Computed properties of Y2Ni4Ge2SbAs (Amm2)

This crystal was derived from YNi2GeP (I4mm) by replacing P by As, then replacing 50% of the As by Sb in an ordered pattern.

Method
The geometry is from PBEsol (our DFT code, 420 eV cutoff) under symmetry constraints. Values from the hybrid HSE06 (our DFT code) and the machine-learned potential PET-OMat-S follow a separate relaxation.

Computing times, on virtual CPUs of a shared AMD EPYC server
Method | k-points | One run
PBEsol (our DFT code) | 5×6×6 | 61 s on 1 CPU
r2SCAN (our DFT code) | 5×6×6 | 56 s on 1 CPU
MS-B86bl (VASP) | 5×6×6 | not given
HSE06 (our DFT code) | 5×6×6 | 2.1 min on 8 CPUs
PET-OMat-S | n/a | under 1 s on 1 CPU
PBEsol+DMFT (w2dynamics) | 8×8×6 | not given
One run is the wall time to compute the 10-atom cell from scratch, at fixed geometry with those k-points, plus any analysis of its bands, orbitals and charges, which differs between methods. DMFT's k-points and times are for primitive cells, which can have fewer atoms, and one run covers its bands and all the iterations of its loop.

The properties listed below are for a state with no moment on Ni. HSE06 tends to make a metal's bands too wide and its moments too large, so a GGA is often nearer to measurement. The density of states is a broadened average over interpolated bands, and can be 20% or more from the value at the Fermi level itself.

Structure
data_Y2Ni4Ge2SbAs
_symmetry_space_group_name_H-M 'Amm2'
_symmetry_Int_Tables_number 38
_cell_length_a 5.789
_cell_length_b 5.796
_cell_length_c 9.796
_cell_angle_alpha 90
_cell_angle_beta 90
_cell_angle_gamma 90
loop_
_atom_site_label
_atom_site_fract_x
_atom_site_fract_y
_atom_site_fract_z
Sb1 0.5 0 0.8651
As1 0 0 0.384
Ni1 0.2308 0.2303 0.2488
Ge1 0 0 0.6392
Ge2 0.5 0 0.1388
Y1 0 0 0.0052
Y2 0.5 0 0.5062

Properties
Formation energy (eV/atom): PBEsol gives −0.746, HSE06 gives −0.799, PET-OMat-S gives −0.680
Volume per atom (Å³): PBEsol gives 16.44, HSE06 gives 16.68, PET-OMat-S gives 17.04
Bulk modulus (GPa): PBEsol gives 125, HSE06 gives 122, PET-OMat-S gives 108
Density of states within 0.4 eV of E_F (states/eV per atom): PBEsol gives 0.50, HSE06 gives 0.32
Shear modulus (GPa): PBEsol gives 43, HSE06 gives 47, PET-OMat-S gives 39

It has no band gap in PBEsol, and the states at the Fermi level are mainly Ni d and Y d. It has none in HSE06 either. Dynamical mean-field theory (PBEsol+DMFT in w2dynamics; U = 8.5 eV and J = 0.93 eV on Ni d; a static U of 2 eV on As p and 2 eV on Sb p) describes the paramagnet at 600 K. Such results depend on U and J, and some true Mott insulators stay metals. The paramagnet is a Fermi liquid. It has a mass enhancement of 1.2 and no large unscreened d moment.

Stability
At 0 K, PBEsol finds no imaginary vibration at the zone centre, though PET-OMat-S finds it unstable, with imaginary vibration in a supercell of 80 atoms (down to 36i cm⁻¹).